Crystal record: Hf3Zr2SSe9 (Cm)

The starting structure is that of HfSe2 (P-3m1), with 2/5 of the Hf replaced by Zr and 1/10 of the Se replaced by S in one ordered arrangement.

How was it computed?
VASP relaxed the cell in HSE06+D3, with PBE PAW potentials (S, Se, Zr_sv, Hf_pv), a 450 eV cutoff, Gaussian smearing of 0.02 eV, 25% exact exchange screened at 0.2 1/Å, Pulay mixing, and energies, forces and stresses corrected to twice the k-points along each axis by r2SCAN's change. A copy was also relaxed with r2SCAN+D3(BJ) (our DFT code).

Computing times, on virtual CPUs of a shared AMD EPYC server
Method | k-points | One run
HSE06+D3 (VASP) | 3×2×3 | not given
r2SCAN+D3(BJ) (our DFT code) | 7×4×7 | 1.9 min on 4 CPUs
r2SCAN+rVV10 (our DFT code) | 7×4×7 | 1.8 min on 6 CPUs
HSE12 (our DFT code) | 4×2×4 | 1.7 min on 4 CPUs
One run is the wall time to compute the 15-atom cell from scratch, at fixed geometry with those k-points, plus any analysis of its bands, orbitals and charges, which differs between methods. Semilocal runs correct the energies, forces and stresses of HSE06+D3 (VASP) for a coarse k-mesh, and a single run's time leaves them out.

The formation energy's elemental references include the S8 molecule. HSE06+D3 (VASP): In tests on layered crystals, this functional mostly had a layer's own lattice within 1%, but put the layers 2 to 3% too far apart. The HSE06+D3 k-mesh is coarse, which can put its gap about 0.1 eV off.

Where are the atoms?
The crystal is monoclinic (Cm). Its primitive cell in extended XYZ format, in Å:
15
Lattice="0 -3.743 0 0.0056 0 6.2986 -16.1831 1.8715 -0.0149" pbc="T T T"
S -5.426 -1.871 4.917
Se -1.086 -1.871 1.554
Se -2.184 0 4.716
Se -4.34 0 1.587
Se -7.559 -1.871 1.552
Se -8.601 0 4.723
Se -10.779 0 1.522
Se -11.841 -1.871 4.711
Se -13.999 -1.871 1.519
Se -15.076 0 4.694
Zr -16.177 -1.871 6.263
Zr -3.269 -1.871 6.291
Hf -6.457 0 6.284
Hf -9.687 -1.871 6.277
Hf -12.925 0 6.258

What does the calculation predict?
Property | Method and value
Band gap (eV) | HSE06+D3 gives 1.13, r2SCAN+D3(BJ) gives 0.67
Formation energy (eV/atom) | r2SCAN+D3(BJ) gives −1.594
Volume per atom (Å³) | HSE06+D3 gives 25.43, r2SCAN+D3(BJ) gives 25.09

In HSE06+D3 the gap is indirect; the valence edge is mainly Se p. rVV10 in our DFT code disagrees on the band gap, giving 0.33 eV.

What is known of its stability?
At 0 K, rVV10 in our DFT code finds no imaginary vibration at the zone centre.